Computed properties of TaW4Ir5 (P4/mmm)

The starting structure is a calculated one from the Alexandria database (agm006119556).

Our DFT code relaxed the cell in r2SCAN, with our DFT code's soft PAW datasets, plane waves to 500 eV, Gaussian smearing of 0.1 eV. That geometry also served for the hybrid HSE06 (our DFT code). A copy was also relaxed with PBEsol (our DFT code) and the machine-learned potential PET-OMat-S.

Computing times, on virtual CPUs of a shared AMD EPYC server
Method | k-points | One run
r2SCAN (our DFT code) | 12×12×2 | 64 s on 1 CPU
r2SCAN (VASP) | 12×12×2 | not given
PBEsol (our DFT code) | 12×12×2 | 42 s on 1 CPU
r2SCAN-L (VASP) | 12×12×2 | not given
v2-sregTM (VASP) | 12×12×2 | not given
r2SCAN+rVV10 (our DFT code) | 12×12×2 | 45 s on 1 CPU
HSE06 (our DFT code) | 11×11×2 | 29 s on 8 CPUs
PET-OMat-S | n/a | under 1 s on 1 CPU
One run is the wall time to compute the 10-atom cell from scratch, at fixed geometry with those k-points, plus any analysis of its bands, orbitals and charges, which differs between methods.

HSE06 tends to make a metal's bands too wide and its moments too large, so a GGA is often nearer to measurement. The density of states is a broadened average over interpolated bands, and can be 20% or more from the value at the Fermi level itself.

Tetragonal, P4/mmm (No. 123), with a = 2.776 Å, c = 19.537 Å
Ta 1a (0, 0, 0)
W 2g (0, 0, 0.2008), 2g (0, 0, 0.4004)
Ir 1d (1/2, 1/2, 1/2), 2h (1/2, 1/2, 0.1040), 2h (1/2, 1/2, 0.3019)

Property | r2SCAN | HSE06 | PBEsol | PET-OMat-S
Formation energy (eV/atom) | −0.361 | n/a | −0.356 | −0.342
Volume per atom (Å³) | 15.06 | n/a | 14.89 | 15.36
Bulk modulus (GPa) | n/a | n/a | 350 | 310
Density of states at E_F (states/eV per atom) | 0.49 | 0.38 | 0.53 | n/a
Shear modulus (GPa) | n/a | n/a | 195 | 164
Debye temperature from elasticity (K) | n/a | n/a | 411 | 379
Highest phonon at Γ (cm⁻¹) | n/a | n/a | 200 | 192

It has no band gap in r2SCAN, and the states at the Fermi level are mainly W d and Ir d. It has none in HSE06 either.

At 0 K, PBEsol finds no imaginary vibration at the zone centre.